Relaxed structures: InGa3P3As

In InGa3P3As, every P atom was replaced by N or Sb. Each began in the structure of InGa3P3As, and the atoms and the lattice relaxed within its symmetry.

InGa3P3As (Cm), relaxed in r2SCAN (our DFT code):
{"group": "Cm", "cell": {"a": 13.142, "b": 3.966, "c": 6.901, "beta": 99.88}, "sites": [["As", "2a", 0.1978, 0, 0.0659], ["Ga", "2a", 0.0008, 0.5, 0.5003], ["Ga", "2a", 0.2485, 0, 0.7376], ["Ga", "2a", 0.2547, 0.5, 0.2639], ["In", "2a", 0.4958, 0.5, 0.9995], ["P", "2a", 0.1847, 0.5, 0.5615], ["P", "2a", 0.4302, 0, 0.791], ["P", "2a", 0.4373, 0.5, 0.3303]]}

InGa3P3As (Cm), relaxed in LDA (SIESTA):
{"group": "Cm", "cell": {"a": 13.061, "b": 3.943, "c": 6.856, "beta": 99.9}, "sites": [["As", "2a", 0.1975, 0, 0.0656], ["Ga", "2a", 0.001, 0.5, 0.5], ["Ga", "2a", 0.2486, 0, 0.7372], ["Ga", "2a", 0.2545, 0.5, 0.2642], ["In", "2a", 0.4956, 0.5, 0.9997], ["P", "2a", 0.1848, 0.5, 0.5617], ["P", "2a", 0.4305, 0, 0.7914], ["P", "2a", 0.4374, 0.5, 0.3302]]}

InGa3N3As (Cm), relaxed in r2SCAN (our DFT code):
{"group": "Cm", "cell": {"a": 11.287, "b": 3.464, "c": 6.103, "beta": 99.85}, "sites": [["As", "2a", 0.1975, 0, 0.0656], ["Ga", "2a", 0.0062, 0.5, 0.503], ["Ga", "2a", 0.25, 0, 0.7058], ["Ga", "2a", 0.2701, 0.5, 0.3077], ["In", "2a", 0.4691, 0.5, 0.9889], ["N", "2a", 0.1864, 0.5, 0.563], ["N", "2a", 0.425, 0, 0.7681], ["N", "2a", 0.4457, 0.5, 0.3478]]}

InGa3N3As (Cm), relaxed in PBEsol (our DFT code):
{"group": "Cm", "cell": {"a": 11.285, "b": 3.445, "c": 6.113, "beta": 99.67}, "sites": [["As", "2a", 0.197, 0, 0.0647], ["Ga", "2a", 0.0063, 0.5, 0.5026], ["Ga", "2a", 0.2504, 0, 0.7054], ["Ga", "2a", 0.2706, 0.5, 0.3092], ["In", "2a", 0.4684, 0.5, 0.9893], ["N", "2a", 0.1862, 0.5, 0.5631], ["N", "2a", 0.4252, 0, 0.7681], ["N", "2a", 0.4459, 0.5, 0.3475]]}

InGa3N3As (Cm), relaxed in LDA (SIESTA):
{"group": "Cm", "cell": {"a": 11.245, "b": 3.436, "c": 6.078, "beta": 99.78}, "sites": [["As", "2a", 0.197, 0, 0.0653], ["Ga", "2a", 0.0065, 0.5, 0.5021], ["Ga", "2a", 0.2501, 0, 0.7056], ["Ga", "2a", 0.2705, 0.5, 0.3095], ["In", "2a", 0.4687, 0.5, 0.9888], ["N", "2a", 0.1861, 0.5, 0.5637], ["N", "2a", 0.4251, 0, 0.7677], ["N", "2a", 0.446, 0.5, 0.3473]]}

InGa3Sb3As (Cm), relaxed in r2SCAN (our DFT code):
{"group": "Cm", "cell": {"a": 14.412, "b": 4.328, "c": 7.505, "beta": 99.97}, "sites": [["As", "2a", 0.3023, 0.5, 0.934], ["Ga", "2a", 0.0035, 0.5, 0.5003], ["Ga", "2a", 0.2519, 0, 0.7599], ["Ga", "2a", 0.2546, 0.5, 0.2408], ["In", "2a", 0.4883, 0.5, 0.9977], ["Sb", "2a", 0.0652, 0, 0.6819], ["Sb", "2a", 0.0678, 0.5, 0.1971], ["Sb", "2a", 0.3164, 0, 0.4383]]}

InGa3Sb3As (Cm), relaxed in PBEsol (our DFT code):
{"group": "Cm", "cell": {"a": 14.358, "b": 4.311, "c": 7.479, "beta": 99.96}, "sites": [["As", "2a", 0.3021, 0.5, 0.9336], ["Ga", "2a", 0.0033, 0.5, 0.5003], ["Ga", "2a", 0.2523, 0, 0.7601], ["Ga", "2a", 0.2548, 0.5, 0.2407], ["In", "2a", 0.4881, 0.5, 0.9975], ["Sb", "2a", 0.0653, 0, 0.6823], ["Sb", "2a", 0.068, 0.5, 0.197], ["Sb", "2a", 0.3161, 0, 0.4384]]}

InGa3Sb3As (Cm), relaxed in LDA (SIESTA):
{"group": "Cm", "cell": {"a": 14.292, "b": 4.294, "c": 7.445, "beta": 99.98}, "sites": [["As", "2a", 0.3024, 0.5, 0.9336], ["Ga", "2a", 0.0032, 0.5, 0.5005], ["Ga", "2a", 0.2523, 0, 0.7596], ["Ga", "2a", 0.2546, 0.5, 0.2411], ["In", "2a", 0.4885, 0.5, 0.9975], ["Sb", "2a", 0.0653, 0, 0.6823], ["Sb", "2a", 0.0678, 0.5, 0.1969], ["Sb", "2a", 0.316, 0, 0.4384]]}
